Relaxed structures: ScPd

In ScPd, every Sc atom was replaced by Ca or Lu. Each began in the structure of ScPd, and the atoms and the lattice relaxed within its symmetry.

ScPd (Pm-3m), relaxed in BLYP (SIESTA):
{"group": "Pm-3m", "cell": {"a": 3.351}, "sites": [["Pd", "1a", 0, 0, 0], ["Sc", "1b", 0.5, 0.5, 0.5]]}

CaPd (Pm-3m), relaxed in BLYP (SIESTA):
{"group": "Pm-3m", "cell": {"a": 3.591}, "sites": [["Ca", "1b", 0.5, 0.5, 0.5], ["Pd", "1a", 0, 0, 0]]}

LuPd (Pm-3m), relaxed in PBEsol (VASP):
{"group": "Pm-3m", "cell": {"a": 3.392}, "sites": [["Lu", "1b", 0.5, 0.5, 0.5], ["Pd", "1a", 0, 0, 0]]}

LuPd (Pm-3m), relaxed in LDA (GPAW):
{"group": "Pm-3m", "cell": {"a": 3.352}, "sites": [["Lu", "1b", 0.5, 0.5, 0.5], ["Pd", "1a", 0, 0, 0]]}

LuPd (Pm-3m), relaxed in r2SCAN (GPAW):
{"group": "Pm-3m", "cell": {"a": 3.419}, "sites": [["Lu", "1b", 0.5, 0.5, 0.5], ["Pd", "1a", 0, 0, 0]]}

LuPd (Pm-3m), relaxed in BLYP (SIESTA):
{"group": "Pm-3m", "cell": {"a": 3.484}, "sites": [["Lu", "1b", 0.5, 0.5, 0.5], ["Pd", "1a", 0, 0, 0]]}

LuPd (Pm-3m), held on the lattice of ScPd, relaxed in PBEsol (VASP):
{"group": "Pm-3m", "cell": {"a": 3.267}, "sites": [["Lu", "1b", 0.5, 0.5, 0.5], ["Pd", "1a", 0, 0, 0]]}

LuPd (Pm-3m), held on the lattice of ScPd, relaxed in LDA (GPAW):
{"group": "Pm-3m", "cell": {"a": 3.23}, "sites": [["Lu", "1b", 0.5, 0.5, 0.5], ["Pd", "1a", 0, 0, 0]]}

LuPd (Pm-3m), held on the lattice of ScPd, relaxed in r2SCAN (GPAW):
{"group": "Pm-3m", "cell": {"a": 3.298}, "sites": [["Lu", "1b", 0.5, 0.5, 0.5], ["Pd", "1a", 0, 0, 0]]}

LuPd (Pm-3m), held on the lattice of ScPd, relaxed in BLYP (SIESTA):
{"group": "Pm-3m", "cell": {"a": 3.351}, "sites": [["Lu", "1b", 0.5, 0.5, 0.5], ["Pd", "1a", 0, 0, 0]]}
